Pb3SSeTe (Imm2)

The starting structure is that of PbS (Fm-3m), with 1/3 of the S replaced by Te and 1/3 of the S replaced by Se in one ordered arrangement.

Method
PBE: plane-wave DFT (GPAW), gave the structure
HSE06@PBE: hybrid DFT (GPAW), at the PBE geometry
PET-OMat-S: machine-learned potential, relaxed for itself

Computing times, on virtual CPUs of a shared server
Method | k-points | One run
PBE (GPAW) | 6×6×6 | 4 min on 2 CPUs
HSE06@PBE (GPAW) | 3×3×3 | 2.3 min on 2 CPUs
PET-OMat-S | n/a | under 1 s on 1 CPU
One run is the wall time to compute the 6-atom cell from scratch, at fixed geometry with those k-points, plus any analysis of its bands, orbitals and charges, which differs between methods.

Spin-orbit coupling is left out of the properties listed below, though the crystal holds Pb and Te. The formation energy's elemental references include the S8 molecule.

Structure
data_Pb3SSeTe
_symmetry_space_group_name_H-M 'Imm2'
_symmetry_Int_Tables_number 44
_cell_length_a 4.407
_cell_length_b 6.295
_cell_length_c 13.29
_cell_angle_alpha 90
_cell_angle_beta 90
_cell_angle_gamma 90
loop_
_atom_site_label
_atom_site_fract_x
_atom_site_fract_y
_atom_site_fract_z
S1 0 0.5 0.3281
Se1 0 0.5 0.0016
Te1 0.5 0 0.1612
Pb1 0 0 0.9866
Pb2 0 0 0.6774
Pb3 0 0 0.3451

Properties
Property | Method and value
Band gap (eV) | PBE gives 0.36, HSE06@PBE gives 0.68
Formation energy (eV/atom) | PBE gives −0.475, PET-OMat-S gives −0.485
Volume per atom (Å³) | PBE gives 30.73, PET-OMat-S gives 30.85
Harmonic-mean hole mass (m_e) | PBE gives 0.13
Highest TO phonon at Γ (cm⁻¹) | PBE gives 167, PET-OMat-S gives 162

In PBE the gap is direct; the valence edge is mainly Te p and Pb s; the conduction edge is mainly Pb p.

Stability
The polar vibrations of monochalcogenides of Ge, Sn or Pb are sensitive to the pseudopotential, the basis and, with a narrow gap or none, the k-mesh. Under one functional, two programs can differ on them by tens of cm⁻¹, and even on whether the cell is stable, so a difference between methods needn't come from the functional. At 0 K, PBE finds it unstable, with imaginary vibration at the zone centre (down to 66i cm⁻¹).